Relaxed structures: Mg2CdZnO4

The Mg and Zn atoms of Mg2CdZnO4 were arranged in different patterns on the sites that they share. All patterns used one cell of 16 atoms with 6 of these sites, and the atoms and the lattice relaxed.

Mg2CdZnO4 (P3m1), P3m1 order with 40% unlike pairs, relaxed in PBE (VASP):
{"group": "P3m1", "cell": {"a": 3.362, "c": 10.922}, "sites": [["Cd", "1b", "1/3", "2/3", 0.0055], ["Mg", "1c", "2/3", "1/3", 0.2629], ["Mg", "1c", "2/3", "1/3", 0.7346], ["O", "1b", "1/3", "2/3", 0.2112], ["O", "1b", "1/3", "2/3", 0.684], ["O", "1c", "2/3", "1/3", 0.4448], ["O", "1c", "2/3", "1/3", 0.9157], ["Zn", "1b", "1/3", "2/3", 0.5019]]}

Mg2CdZnO4 (P3m1), P3m1 order with 30% unlike pairs, relaxed in PBE (VASP):
{"group": "P3m1", "cell": {"a": 3.365, "c": 21.82}, "sites": [["Cd", "1c", "2/3", "1/3", 0.4974], ["Cd", "1c", "2/3", "1/3", 0.9975], ["Mg", "1a", 0, 0, 0.1329], ["Mg", "1a", 0, 0, 0.3687], ["Mg", "1a", 0, 0, 0.6328], ["Mg", "1c", "2/3", "1/3", 0.7505], ["O", "1a", 0, 0, 0.0421], ["O", "1a", 0, 0, 0.2775], ["O", "1a", 0, 0, 0.5421], ["O", "1a", 0, 0, 0.7754], ["O", "1c", "2/3", "1/3", 0.158], ["O", "1c", "2/3", "1/3", 0.3943], ["O", "1c", "2/3", "1/3", 0.6597], ["O", "1c", "2/3", "1/3", 0.8943], ["Zn", "1a", 0, 0, 0.8668], ["Zn", "1c", "2/3", "1/3", 0.2492]]}

Mg2CdZnO4 (P3m1), P3m1 order with 20% unlike pairs, relaxed in PBE (VASP):
{"group": "P3m1", "cell": {"a": 3.364, "c": 21.831}, "sites": [["Cd", "1c", "2/3", "1/3", 0.4963], ["Cd", "1c", "2/3", "1/3", 0.998], ["Mg", "1a", 0, 0, 0.1332], ["Mg", "1a", 0, 0, 0.3679], ["Mg", "1c", "2/3", "1/3", 0.2506], ["Mg", "1c", "2/3", "1/3", 0.7509], ["O", "1a", 0, 0, 0.0425], ["O", "1a", 0, 0, 0.2771], ["O", "1a", 0, 0, 0.5406], ["O", "1a", 0, 0, 0.7759], ["O", "1c", "2/3", "1/3", 0.1599], ["O", "1c", "2/3", "1/3", 0.3931], ["O", "1c", "2/3", "1/3", 0.6596], ["O", "1c", "2/3", "1/3", 0.8947], ["Zn", "1a", 0, 0, 0.6316], ["Zn", "1a", 0, 0, 0.8674]]}

Mg2CdZnO4 (P3m1), P3m1 order with 10% unlike pairs, relaxed in PBE (VASP):
{"group": "P3m1", "cell": {"a": 3.36, "c": 21.876}, "sites": [["Cd", "1c", "2/3", "1/3", 0.4959], ["Cd", "1c", "2/3", "1/3", 0.9978], ["Mg", "1a", 0, 0, 0.133], ["Mg", "1a", 0, 0, 0.3676], ["Mg", "1a", 0, 0, 0.8693], ["Mg", "1c", "2/3", "1/3", 0.2503], ["O", "1a", 0, 0, 0.0425], ["O", "1a", 0, 0, 0.277], ["O", "1a", 0, 0, 0.5404], ["O", "1a", 0, 0, 0.7783], ["O", "1c", "2/3", "1/3", 0.1599], ["O", "1c", "2/3", "1/3", 0.3929], ["O", "1c", "2/3", "1/3", 0.6585], ["O", "1c", "2/3", "1/3", 0.8949], ["Zn", "1a", 0, 0, 0.6312], ["Zn", "1c", "2/3", "1/3", 0.75]]}
